Monoclinic Rb2PdCd2Cl8 from first principles

Rb2PdCd2Cl8 was built from Rb2PdHg2Cl8 (C2/m) by replacing Hg by Cd.

The geometry is from r2SCAN (our DFT code, 500 eV cutoff) under symmetry constraints. Single-point runs followed with the hybrid HSE06 (VASP). Values from PBEsol (our DFT code) and the machine-learned potential PET-OMat-S follow a separate relaxation.

Computing times, on virtual CPUs of a shared AMD EPYC server
Method | k-points | One run
r2SCAN (our DFT code) | 4×4×3 | 80 s on 1 CPU
PBEsol (our DFT code) | 4×4×3 | 38 s on 1 CPU
r2SCAN+D3(BJ)-ATM (our DFT code) | 4×4×3 | 33 s on 1 CPU
mBEEF (VASP) | 4×4×3 | not given
HSE06 (VASP) | 2×2×2 | not given
HSE06+BSE (VASP) | 5×5×3 | not given
PET-OMat-S | n/a | under 1 s on 1 CPU
One run is the wall time to compute the 13-atom cell from scratch, at fixed geometry with those k-points, plus any analysis of its bands, orbitals and charges, which differs between methods. The time of a method with +BSE in its name includes its semilocal bands and screening, but not the run whose gap it borrows.

A machine-learned potential finds that this structure, once disturbed, distorts and gains at least 16 meV per atom.

Band gap (eV): r2SCAN gives 2.12, HSE06 gives 3.43, PBEsol gives 1.92
Formation energy (eV/atom): r2SCAN gives −1.487, PBEsol gives −1.276, PET-OMat-S gives −1.394
Volume per atom (Å³): r2SCAN gives 26.90, PBEsol gives 26.13, PET-OMat-S gives 29.18
Harmonic-mean hole mass (m_e): PBEsol gives 2.55
Long-wavelength refractive index: r2SCAN gives 1.79, PBEsol gives 1.88

In r2SCAN the valence edge is mainly Pd d and Cl p; the conduction edge is mainly Cl p and Pd d. Excitons were added by the Bethe-Salpeter equation (HSE06+BSE, in VASP), on r2SCAN bands moved rigidly to the gap of HSE06. In tests, such excitons' binding energies lay 10 to 90% above those of published calculations. The ions are held still. In a polar crystal their screening weakens the real binding, at times severalfold if it is well under 1 eV. In HSE06+BSE, the lowest direct exciton's binding energy is 2.75 eV. The binding energy counts from the smallest direct gap, and that exciton is dark or weak.

At 0 K, r2SCAN finds it unstable, with imaginary vibration at the zone centre (down to 65i cm⁻¹).

The crystal is monoclinic (C2/m). Its primitive cell in extended XYZ format, in Å:
13
Lattice="-3.3496 -1.781 5.6484 3.3496 -1.781 5.6484 0 9.252 -0.0373" pbc="T T T"
Cl 0 5.982 1.031
Cl 0 -0.291 10.229
Cl 0 3.454 3.877
Cl 0 2.236 7.382
Cl -1.761 -0.805 7.013
Cl 1.761 6.495 4.246
Cl -1.761 6.495 4.246
Cl 1.761 -0.805 7.013
Rb 0 0.247 4.362
Rb 0 5.443 6.898
Pd 0 0 0
Cd 0 3.328 1.437
Cd 0 2.363 9.823

Cd has 5 Cl at 2.44 to 2.84 Å; Pd has 4 Cl at 2.31 Å.